Relaxed structures: Ba2TiSnO6

A uniaxial stress strained Ba2TiSnO6 along [001]. Positive strain is tensile. The atoms and the rest of the lattice relaxed, so that the only stress is the imposed one.

Ba2TiSnO6 (Pmm2), +0.5% uniaxial strain along [001], relaxed in PBE (GPAW):
{"group": "Pmm2", "cell": {"a": 4.097, "b": 8.144, "c": 4.2}, "sites": [["Ba", "2g", 0, 0.2444, 0.0055], ["O", "1a", 0, 0, 0.4886], ["O", "1b", 0, 0.5, 0.4964], ["O", "1c", 0.5, 0, 0.9653], ["O", "1d", 0.5, 0.5, 0.9956], ["O", "2h", 0.5, 0.2417, 0.4871], ["Sn", "1d", 0.5, 0.5, 0.4972], ["Ti", "1c", 0.5, 0, 0.5315]]}

Ba2TiSnO6 (Pmm2), +1% uniaxial strain along [001], relaxed in PBE (GPAW):
{"group": "Pmm2", "cell": {"a": 4.093, "b": 8.134, "c": 4.221}, "sites": [["Ba", "2g", 0, 0.2445, 0.0062], ["O", "1a", 0, 0, 0.4882], ["O", "1b", 0, 0.5, 0.4964], ["O", "1c", 0.5, 0, 0.9636], ["O", "1d", 0.5, 0.5, 0.9956], ["O", "2h", 0.5, 0.2417, 0.4867], ["Sn", "1d", 0.5, 0.5, 0.4976], ["Ti", "1c", 0.5, 0, 0.5326]]}

Ba2TiSnO6 (Pmm2), +1.5% uniaxial strain along [001], relaxed in PBE (GPAW):
{"group": "Pmm2", "cell": {"a": 4.089, "b": 8.125, "c": 4.242}, "sites": [["Ba", "2g", 0, 0.2447, 0.007], ["O", "1a", 0, 0, 0.4879], ["O", "1b", 0, 0.5, 0.4964], ["O", "1c", 0.5, 0, 0.9619], ["O", "1d", 0.5, 0.5, 0.9956], ["O", "2h", 0.5, 0.2418, 0.4862], ["Sn", "1d", 0.5, 0.5, 0.4979], ["Ti", "1c", 0.5, 0, 0.5337]]}

Ba2TiSnO6 (Pmm2), +1.5% uniaxial strain along [001], other dimensions held, relaxed in PBE (GPAW):
{"group": "Pmm2", "cell": {"a": 4.101, "b": 8.153, "c": 4.242}, "sites": [["Ba", "2g", 0, 0.2446, 0.0071], ["O", "1a", 0, 0, 0.4879], ["O", "1b", 0, 0.5, 0.4963], ["O", "1c", 0.5, 0, 0.9615], ["O", "1d", 0.5, 0.5, 0.9957], ["O", "2h", 0.5, 0.2417, 0.4863], ["Sn", "1d", 0.5, 0.5, 0.4979], ["Ti", "1c", 0.5, 0, 0.5338]]}
